Crystal record: CoGaGe (Pnma)

The starting structure is a calculated one from the Alexandria database (agm005613105).

Structure relaxed by r2SCAN in our DFT code. Relaxed separately: PBEsol (our DFT code), the machine-learned potential MACE-MPA-0 and the hybrid HSE06 (our DFT code).

Computing times, on virtual CPUs of a shared AMD EPYC server
Method | k-points | One run
r2SCAN (our DFT code) | 4×8×6 | 1.7 min on 1 CPU
r2SCAN (GPAW) | 4×8×6 | not given
PBEsol (our DFT code) | 4×8×6 | 68 s on 1 CPU
MGGAC (VASP) | 4×8×6 | not given
r2SCAN (our DFT code, second run) | 4×8×6 | 57 s on 1 CPU
HSE06 (our DFT code) | 4×8×6 | 76 s on 8 CPUs
MACE-MPA-0 | n/a | under 1 s on 1 CPU
PBEsol+DMFT (w2dynamics) | 10×6×4 | not given
One run is the wall time to compute the 12-atom cell from scratch, at fixed geometry with those k-points, plus any analysis of its bands, orbitals and charges, which differs between methods. DMFT's k-points and times are for primitive cells, which can have fewer atoms, and one run covers its bands and all the iterations of its loop.

The properties listed below are for a state with no moment on Co. HSE06 tends to make a metal's bands too wide and its moments too large, so a GGA is often nearer to measurement. The density of states is a broadened average over interpolated bands, and can be 20% or more from the value at the Fermi level itself. The k-mesh alone can make changes of about 3% in the density of states, so its trend here is hardly resolved.

data_CoGaGe
_symmetry_space_group_name_H-M 'Pnma'
_symmetry_Int_Tables_number 62
_cell_length_a 7.773
_cell_length_b 3.971
_cell_length_c 5.581
_cell_angle_alpha 90
_cell_angle_beta 90
_cell_angle_gamma 90
loop_
_atom_site_label
_atom_site_fract_x
_atom_site_fract_y
_atom_site_fract_z
Co1 0.1145 0.25 0.0046
Ga1 0.1219 0.75 0.2782
Ge1 0.3615 0.25 0.2544

Method | Formation energy (eV/atom) | Bulk modulus (GPa) | Density of states within 0.4 eV of E_F (states/eV per atom) | Shear modulus (GPa)
r2SCAN | −0.084 | n/a | 0.56 | n/a
PBEsol | −0.238 | 118 | 0.59 | 57
MACE-MPA-0 | −0.211 | 116 | n/a | 56
HSE06 | 0.010 | n/a | 0.41 | n/a

At 0 K, PBEsol finds no imaginary vibration at the zone centre.